Relaxed structures: Na2Ti2Sb2O

The amount of Mg in Na2Ti2Sb2O was varied, by putting it in place of one Na atom in cells of 35 and 14 atoms. In each cell the atoms and the lattice relaxed.

Na2Ti2Sb2O (I4/mmm), relaxed in PBEsol (VASP):
{"group": "I4/mmm", "cell": {"a": 4.089, "c": 16.731}, "sites": [["Na", "4e", 0, 0, 0.3157], ["O", "2b", 0, 0, 0.5], ["Sb", "4e", 0, 0, 0.1203], ["Ti", "4c", 0, 0.5, 0]]}

Na2Ti2Sb2O (I4/mmm), relaxed in SCAN (VASP):
{"group": "I4/mmm", "cell": {"a": 4.116, "c": 16.669}, "sites": [["Na", "4e", 0, 0, 0.3161], ["O", "2b", 0, 0, 0.5], ["Sb", "4e", 0, 0, 0.1209], ["Ti", "4c", 0, 0.5, 0]]}

Mg substituting for Na in Na2Ti2Sb2O (I4/mmm), 10% Mg, relaxed in PBEsol (VASP) (doubtful: the result may have an error that comes from the set-up or the analysis):
{"group": "I4", "cell": {"a": 9.163, "c": 16.558}, "sites": [["Mg", "2a", 0, 0, 0.752], ["Na", "2a", 0, 0, 0.0852], ["Na", "8c", 0.0986, 0.7028, 0.5838], ["Na", "8c", 0.0994, 0.7009, 0.2147], ["O", "2a", 0, 0, 0.8905], ["O", "8c", 0.0992, 0.6999, 0.3984], ["Sb", "2a", 0, 0, 0.2791], ["Sb", "2a", 0, 0, 0.5211], ["Sb", "8c", 0.0993, 0.7012, 0.0202], ["Sb", "8c", 0.1003, 0.7006, 0.7766], ["Ti", "4b", 0, 0.5, 0.3992], ["Ti", "8c", 0.0987, 0.2033, 0.8999], ["Ti", "8c", 0.0999, 0.2001, 0.3997]]}

Mg substituting for Na in Na2Ti2Sb2O (I4/mmm), 25% Mg, relaxed in PBEsol (VASP):
14
Lattice="4.1111 4.1111 0 4.1132 -4.1132 0 2.0555 2.0555 -8.0094" pbc="T T T"
O 4.111 4.111 -7.981
O 4.112 -0.001 -7.839
Sb 2.056 2.056 -5.983
Sb 6.168 2.054 -5.979
Mg 4.112 -0.001 -5.385
Na 4.111 4.111 -5.067
Na 2.056 2.056 -2.905
Na 6.168 2.054 -2.923
Sb 4.112 -0.001 -2.021
Sb 4.111 4.111 -1.957
Ti 4.126 -2.056 -0.004
Ti 2.058 0.012 -0.004
Ti 6.167 -0.014 -0.004
Ti 4.099 2.053 -0.004
